Computed properties of MgFeSn2O6 (R3)

The starting structure is a calculated one, made by putting other elements into a structure from the Materials Project or the Crystallography Open Database and relaxing it with the learned potential PET-OMat.

How was it computed?
We optimised the atoms and lattice with plane-wave r2SCAN in our DFT code, keeping the symmetry. For comparison we relaxed it with PBEsol (our DFT code) and the machine-learned potential SevenNet-l3i5.

Computing times, on virtual CPUs of a shared AMD EPYC server
Method | k-points | One run
r2SCAN (our DFT code) | 8×8×8 | 4 min on 1 CPU
r2SCAN (VASP) | 8×8×8 | not given
PBEsol (our DFT code) | 8×8×8 | 2.1 min on 1 CPU
MS0 (VASP) | 8×8×8 | not given
r2SCAN+rVV10 (our DFT code) | 8×8×8 | 2 min on 1 CPU
HSE06 (VASP) | 4×4×4 | not given
SevenNet-l3i5 | n/a | under 1 s on 1 CPU
PBEsol+DMFT (w2dynamics) | 8×8×8 | not given
One run is the wall time to compute the 10-atom cell from scratch, at fixed geometry with those k-points, plus any analysis of its bands, orbitals and charges, which differs between methods. DMFT's k-points and times are for primitive cells, which can have fewer atoms, and one run covers its bands and all the iterations of its loop.

Bulk MgFeSn2O6 was computed with parallel spins. At its relaxed geometry under PBEsol, the lower of two antiparallel starts ends about 20 meV per magnetic atom higher, and no other order was tried.

Where are the atoms?
The crystal is trigonal (R3). Its primitive cell in POSCAR format:
MgFeSn2O6
1.0
2.6479 1.5288 4.7154
-2.6479 1.5288 4.7154
0 -3.0575 4.7154
O Mg Fe Sn
6 1 1 2
Direct
0.304 0.9075 0.6023
0.9075 0.6023 0.304
0.6023 0.304 0.9075
0.8046 0.1164 0.4023
0.1164 0.4023 0.8046
0.4023 0.8046 0.1164
0.0004 0.0004 0.0004
0.7162 0.7162 0.7162
0.505 0.505 0.505
0.2099 0.2099 0.2099

What does the calculation predict?
Formation energy (eV/atom): r2SCAN gives −1.915, PBEsol gives −1.730
Spin moment per atom (μB): r2SCAN gives 0.41, PBEsol gives 0.41
Volume per atom (Å³): r2SCAN gives 11.45, PBEsol gives 11.45, SevenNet-l3i5 gives 11.94
Bulk modulus (GPa): SevenNet-l3i5 gives 133

It has no band gap in r2SCAN, and the states at the Fermi level are mainly Fe d. The hybrid HSE06 in our DFT code has no result, as its electronic state failed the program's own checks. Dynamical mean-field theory (PBEsol+DMFT in w2dynamics; U = 7.2 eV and J = 0.82 eV on Fe d; a static U of 8 eV on O p) describes the paramagnet at 600 K. Such results depend on U and J, and a gap is typically 0.6 eV off. The paramagnet is an insulator, whose states are 94% Fe d just below the gap and 10% just above. It has a gap of about 1.2 eV and unscreened d moments of up to 3.9 μB.

What is known of its stability?
At 0 K, SevenNet-l3i5 finds no imaginary vibration in a supercell of 80 atoms.